Relaxed structures: Ga3Al5As8

A uniaxial stress strained Ga3Al5As8 along [001]. Positive strain is tensile. Indices refer to the conventional cell of the ordered crystal (Cm). On the cubic axes of the simpler crystal in which Al and Ga aren't told apart, [001] is of the type <211>. The atoms and the rest of the lattice relaxed, so that the only stress is the imposed one.

Ga3Al5As8 (Cm), +0.75% uniaxial strain along [001], relaxed in r2SCAN (VASP):
{"group": "Cm", "cell": {"a": 13.907, "b": 8.007, "c": 7.0, "beta": 109.78}, "sites": [["Al", "2a", 0.2504, 0, 0.4998], ["Al", "2a", 0.4994, 0, 0.9994], ["Al", "2a", 0.4995, 0.5, 0.9992], ["Al", "4b", 0.4996, 0.2498, 0.4996], ["As", "2a", 0.1873, 0.5, 0.1254], ["As", "2a", 0.1873, 0, 0.1255], ["As", "2a", 0.4379, 0, 0.6257], ["As", "2a", 0.4381, 0.5, 0.6258], ["As", "4b", 0.1874, 0.2495, 0.6248], ["As", "4b", 0.438, 0.25, 0.1258], ["Ga", "2a", 0.2502, 0.5, 0.5], ["Ga", "4b", 0.2499, 0.2502, 0.9994]]}

Ga3Al5As8 (Cm), +0.75% uniaxial strain along [001], relaxed in PBEsol (VASP):
{"group": "Cm", "cell": {"a": 13.91, "b": 8.007, "c": 7.002, "beta": 109.8}, "sites": [["Al", "2a", 0.2503, 0, 0.4996], ["Al", "2a", 0.4995, 0, 0.9994], ["Al", "2a", 0.4995, 0.5, 0.999], ["Al", "4b", 0.4997, 0.2499, 0.4996], ["As", "2a", 0.1876, 0.5, 0.1258], ["As", "2a", 0.1876, 0, 0.1249], ["As", "2a", 0.4377, 0.5, 0.6254], ["As", "2a", 0.4378, 0, 0.6256], ["As", "4b", 0.1876, 0.25, 0.6254], ["As", "4b", 0.4377, 0.2501, 0.1256], ["Ga", "2a", 0.25, 0.5, 0.4999], ["Ga", "4b", 0.25, 0.2504, 0.9996]]}

Ga3Al5As8 (Cm), +1.5% uniaxial strain along [001], relaxed in r2SCAN (VASP):
{"group": "Cm", "cell": {"a": 13.917, "b": 7.99, "c": 7.052, "beta": 110.09}, "sites": [["Al", "2a", 0.2503, 0, 0.4994], ["Al", "2a", 0.4992, 0, 0.9987], ["Al", "2a", 0.4993, 0.5, 0.9986], ["Al", "4b", 0.4996, 0.2497, 0.4991], ["As", "2a", 0.1873, 0.5, 0.1258], ["As", "2a", 0.1874, 0, 0.1259], ["As", "2a", 0.438, 0, 0.6259], ["As", "2a", 0.4383, 0.5, 0.626], ["As", "4b", 0.1876, 0.2495, 0.6254], ["As", "4b", 0.4381, 0.25, 0.1261], ["Ga", "2a", 0.2501, 0.5, 0.4998], ["Ga", "4b", 0.2498, 0.2502, 0.9994]]}

Ga3Al5As8 (Cm), +1.5% uniaxial strain along [001], relaxed in PBEsol (VASP):
{"group": "Cm", "cell": {"a": 13.918, "b": 7.989, "c": 7.054, "beta": 110.11}, "sites": [["Al", "2a", 0.2501, 0, 0.4991], ["Al", "2a", 0.4993, 0, 0.9989], ["Al", "2a", 0.4994, 0.5, 0.9985], ["Al", "4b", 0.4995, 0.2498, 0.4991], ["As", "2a", 0.1877, 0.5, 0.1262], ["As", "2a", 0.1877, 0, 0.1252], ["As", "2a", 0.4378, 0.5, 0.6259], ["As", "2a", 0.438, 0, 0.6261], ["As", "4b", 0.1878, 0.2499, 0.6258], ["As", "4b", 0.4379, 0.2501, 0.1261], ["Ga", "2a", 0.2498, 0.5, 0.4995], ["Ga", "4b", 0.2499, 0.2504, 0.9992]]}

Ga3Al5As8 (Cm), +2.25% uniaxial strain along [001], relaxed in r2SCAN (VASP):
{"group": "Cm", "cell": {"a": 13.925, "b": 7.974, "c": 7.104, "beta": 110.38}, "sites": [["Al", "2a", 0.2501, 0, 0.4989], ["Al", "2a", 0.4991, 0, 0.9984], ["Al", "2a", 0.4992, 0.5, 0.9983], ["Al", "4b", 0.4994, 0.2497, 0.4988], ["As", "2a", 0.1874, 0.5, 0.1261], ["As", "2a", 0.1876, 0, 0.1262], ["As", "2a", 0.4381, 0, 0.6264], ["As", "2a", 0.4384, 0.5, 0.6265], ["As", "4b", 0.1877, 0.2495, 0.6257], ["As", "4b", 0.4383, 0.25, 0.1266], ["Ga", "2a", 0.2499, 0.5, 0.4994], ["Ga", "4b", 0.2497, 0.2502, 0.9989]]}

Ga3Al5As8 (Cm), +2.25% uniaxial strain along [001], relaxed in PBEsol (VASP):
{"group": "Cm", "cell": {"a": 13.926, "b": 7.972, "c": 7.106, "beta": 110.41}, "sites": [["Al", "2a", 0.2499, 0, 0.4986], ["Al", "2a", 0.4992, 0, 0.9984], ["Al", "2a", 0.4993, 0.5, 0.9981], ["Al", "4b", 0.4994, 0.2498, 0.4987], ["As", "2a", 0.1878, 0.5, 0.1266], ["As", "2a", 0.1879, 0, 0.1256], ["As", "2a", 0.438, 0.5, 0.6263], ["As", "2a", 0.4381, 0, 0.6265], ["As", "4b", 0.1879, 0.2499, 0.6262], ["As", "4b", 0.4381, 0.2501, 0.1266], ["Ga", "2a", 0.2497, 0.5, 0.4992], ["Ga", "4b", 0.2498, 0.2504, 0.9988]]}

Ga3Al5As8 (Cm), +2.25% uniaxial strain along [001], other dimensions held, relaxed in r2SCAN (VASP):
{"group": "Cm", "cell": {"a": 13.93, "b": 8.025, "c": 7.104, "beta": 109.87}, "sites": [["Al", "2a", 0.2502, 0, 0.499], ["Al", "2a", 0.4991, 0, 0.9984], ["Al", "2a", 0.4992, 0.5, 0.9983], ["Al", "4b", 0.4994, 0.2497, 0.4988], ["As", "2a", 0.1874, 0.5, 0.1261], ["As", "2a", 0.1875, 0, 0.1262], ["As", "2a", 0.4381, 0, 0.6263], ["As", "2a", 0.4384, 0.5, 0.6264], ["As", "4b", 0.1876, 0.2495, 0.6256], ["As", "4b", 0.4383, 0.25, 0.1265], ["Ga", "2a", 0.2499, 0.5, 0.4994], ["Ga", "4b", 0.2498, 0.2502, 0.9989]]}

Ga3Al5As8 (Cm), +2.25% uniaxial strain along [001], other dimensions held, relaxed in PBEsol (VASP):
{"group": "Cm", "cell": {"a": 13.936, "b": 8.026, "c": 7.106, "beta": 109.88}, "sites": [["Al", "2a", 0.25, 0, 0.4988], ["Al", "2a", 0.4992, 0, 0.9984], ["Al", "2a", 0.4993, 0.5, 0.9981], ["Al", "4b", 0.4994, 0.2498, 0.4987], ["As", "2a", 0.1877, 0.5, 0.1266], ["As", "2a", 0.1878, 0, 0.1256], ["As", "2a", 0.438, 0.5, 0.6262], ["As", "2a", 0.4381, 0, 0.6264], ["As", "4b", 0.1878, 0.2499, 0.6262], ["As", "4b", 0.4381, 0.2501, 0.1264], ["Ga", "2a", 0.2498, 0.5, 0.4993], ["Ga", "4b", 0.2498, 0.2504, 0.999]]}
